Computed properties of CaCd2AsBi (P3m1)

This crystal was built from CaMg2SbBi (P3m1; itself made from CaMg2Bi2 by substitution) by replacing Sb by As, then replacing Mg by Cd.

How was it computed?
Structure relaxed by PBEsol in the program GPAW. Relaxed separately: the machine-learned potential PET-OMAD-S.

Computing times, on virtual CPUs of a shared server
Method | k-points | One run
PBEsol (GPAW) | 10×10×5 | 2.2 min on 2 CPUs
PET-OMAD-S | n/a | 1.1 s on 1 CPU
One run is the wall time to compute the 5-atom cell from scratch, at fixed geometry with those k-points, plus any analysis of its bands, orbitals and charges, which differs between methods.

The density of states is a broadened average over interpolated bands, and can be 20% or more from the value at the Fermi level itself.

What does the calculation predict?
Formation energy (eV/atom): PBEsol gives −0.431, PET-OMAD-S gives −0.432
Volume per atom (Å³): PBEsol gives 26.45, PET-OMAD-S gives 26.54
Bulk modulus (GPa): PET-OMAD-S gives 42
Density of states at E_F (states/eV per atom): PBEsol gives 0.05

It has no band gap in PBEsol.

What is known of its stability?
At 0 K, PET-OMAD-S finds no imaginary vibration in a supercell of 40 atoms.

Where are the atoms?
The crystal is trigonal (P3m1). Its primitive cell in fractional coordinates:
a, b, c = 4.551, 4.551, 7.375 Å; α, β, γ = 90°, 90°, 120°
Cd 0.6667 0.3333 0.3599
Cd 0.3333 0.6667 0.6108
Ca 0 0 0.0247
As 0.3333 0.6667 0.2341
Bi 0.6667 0.3333 0.7704